Relaxed structures: Mg2SiO4

In Mg2SiO4, one Mg atom in 12 (site 1 of 2) was replaced by Rh or Ir. All runs used one cell of 42 atoms, in which the atoms and the lattice relaxed.

Mg2SiO4 (P-3m1), relaxed in SCAN+rVV10 (VASP):
{"group": "P-3m1", "cell": {"a": 5.896, "c": 4.762}, "sites": [["Mg", "1a", 0, 0, 0], ["Mg", "3f", 0, 0.5, 0.5], ["O", "2d", "1/3", "2/3", 0.2665], ["O", "6i", 0.1876, 0.3752, 0.7766], ["Si", "2d", "1/3", "2/3", 0.928]]}

Rh substituting for Mg (site 1 of 2) in Mg2SiO4 (P-3m1), 1 in 12, spin-polarized, relaxed in r2SCAN (VASP):
{"group": "R-3", "cell": {"a": 10.313, "c": 14.316}, "sites": [["Mg", "6c", 0, 0, 0.3324], ["Mg", "9d", 0, 0.5, 0.5], ["Mg", "18f", 0.0004, 0.5001, 0.1673], ["O", "18f", 0.0002, 0.1919, 0.9248], ["O", "18f", 0.0002, 0.3331, 0.4223], ["O", "18f", 0.0013, 0.1883, 0.2588], ["O", "18f", 0.0014, 0.8129, 0.4075], ["Rh", "3a", 0, 0, 0], ["Si", "18f", 0.0002, 0.3358, 0.9762]]}

Rh substituting for Mg (site 1 of 2) in Mg2SiO4 (P-3m1), 1 in 12, spin-polarized, relaxed in PBEsol (VASP):
{"group": "R-3", "cell": {"a": 10.316, "c": 14.367}, "sites": [["Mg", "6c", 0, 0, 0.3327], ["Mg", "9d", 0, 0.5, 0.5], ["Mg", "18f", 0.0001, 0.4997, 0.8328], ["O", "18f", 0, 0.1898, 0.9257], ["O", "18f", 0.0002, 0.6661, 0.9102], ["O", "18f", 0.0007, 0.813, 0.4075], ["O", "18f", 0.0007, 0.1879, 0.2591], ["Rh", "3a", 0, 0, 0], ["Si", "18f", 0, 0.6651, 0.0233]]}

Rh substituting for Mg (site 1 of 2) in Mg2SiO4 (P-3m1), 1 in 12, spin-polarized, relaxed in SCAN+rVV10 (VASP):
{"group": "R-3", "cell": {"a": 10.264, "c": 14.281}, "sites": [["Mg", "6c", 0, 0, 0.3324], ["Mg", "9d", 0, 0.5, 0.5], ["Mg", "18f", 0.0004, 0.5001, 0.1673], ["O", "18f", 0.0001, 0.333, 0.4225], ["O", "18f", 0.0003, 0.1917, 0.9248], ["O", "18f", 0.0013, 0.1879, 0.2588], ["O", "18f", 0.0014, 0.8134, 0.4075], ["Rh", "3a", 0, 0, 0], ["Si", "18f", 0.0003, 0.3359, 0.9764]]}

Ir substituting for Mg (site 1 of 2) in Mg2SiO4 (P-3m1), 1 in 12, spin-polarized, relaxed in r2SCAN (VASP):
{"group": "R-3", "cell": {"a": 10.332, "c": 14.302}, "sites": [["Ir", "3a", 0, 0, 0], ["Mg", "6c", 0, 0, 0.332], ["Mg", "9d", 0, 0.5, 0.5], ["Mg", "18f", 0.0004, 0.5001, 0.1677], ["O", "18f", 0.0003, 0.3342, 0.0892], ["O", "18f", 0.0003, 0.193, 0.9254], ["O", "18f", 0.0017, 0.1885, 0.2587], ["O", "18f", 0.0019, 0.8133, 0.4074], ["Si", "18f", 0.0003, 0.3368, 0.9764]]}

Ir substituting for Mg (site 1 of 2) in Mg2SiO4 (P-3m1), 1 in 12, spin-polarized, relaxed in PBEsol (VASP):
{"group": "R-3", "cell": {"a": 10.334, "c": 14.354}, "sites": [["Ir", "3a", 0, 0, 0], ["Mg", "6c", 0, 0, 0.3323], ["Mg", "9d", 0, 0.5, 0.5], ["Mg", "18f", 0.0001, 0.4997, 0.8324], ["O", "18f", 0.0001, 0.1908, 0.9263], ["O", "18f", 0.0002, 0.6658, 0.91], ["O", "18f", 0.0012, 0.1881, 0.259], ["O", "18f", 0.0012, 0.8133, 0.4074], ["Si", "18f", 0, 0.3359, 0.9769]]}

Ir substituting for Mg (site 1 of 2) in Mg2SiO4 (P-3m1), 1 in 12, spin-polarized, relaxed in SCAN+rVV10 (VASP):
{"group": "R-3", "cell": {"a": 10.281, "c": 14.264}, "sites": [["Ir", "3a", 0, 0, 0], ["Mg", "6c", 0, 0, 0.3321], ["Mg", "9d", 0, 0.5, 0.5], ["Mg", "18f", 0.0005, 0.5002, 0.1677], ["O", "18f", 0.0003, 0.3342, 0.0895], ["O", "18f", 0.0003, 0.1927, 0.9255], ["O", "18f", 0.0018, 0.1881, 0.2587], ["O", "18f", 0.002, 0.8138, 0.4074], ["Si", "18f", 0.0003, 0.3369, 0.9766]]}
